Relaxed structures: ZnIn2Se4

In ZnIn2Se4, every In atom was replaced by Al or Ga. Each began in the structure of ZnIn2Se4, and the atoms and the lattice relaxed within its symmetry.

ZnIn2Se4 (I-4), relaxed in LDA (CP2K):
{"group": "I-4", "cell": {"a": 5.625, "c": 11.387}, "sites": [["In", "2b", 0, 0, 0.5], ["In", "2d", 0, 0.5, 0.75], ["Se", "8g", 0.2087, 0.2682, 0.1334], ["Zn", "2a", 0, 0, 0]]}

ZnAl2Se4 (I-4), relaxed in LDA (CP2K):
{"group": "I-4", "cell": {"a": 5.461, "c": 10.749}, "sites": [["Al", "2b", 0, 0, 0.5], ["Al", "2d", 0, 0.5, 0.75], ["Se", "8g", 0.2322, 0.7399, 0.3658], ["Zn", "2a", 0, 0, 0]]}

ZnGa2Se4 (I-4), relaxed in LDA (CP2K):
{"group": "I-4", "cell": {"a": 5.454, "c": 10.79}, "sites": [["Ga", "2b", 0, 0, 0.5], ["Ga", "2d", 0, 0.5, 0.75], ["Se", "8g", 0.2298, 0.7337, 0.3651], ["Zn", "2a", 0, 0, 0]]}

ZnGa2Se4 (I-4), held on the lattice of ZnIn2Se4, relaxed in PBEsol (VASP):
{"group": "I-4", "cell": {"a": 5.678, "c": 11.504}, "sites": [["Ga", "2b", 0, 0, 0.5], ["Ga", "2d", 0, 0.5, 0.75], ["Se", "8g", 0.2428, 0.7496, 0.3716], ["Zn", "2a", 0, 0, 0]]}

ZnGa2Se4 (I-4), held on the lattice of ZnIn2Se4, relaxed in LDA (CP2K):
{"group": "I-4", "cell": {"a": 5.625, "c": 11.386}, "sites": [["Ga", "2b", 0, 0, 0.5], ["Ga", "2d", 0, 0.5, 0.75], ["Se", "8g", 0.2411, 0.7466, 0.3707], ["Zn", "2a", 0, 0, 0]]}
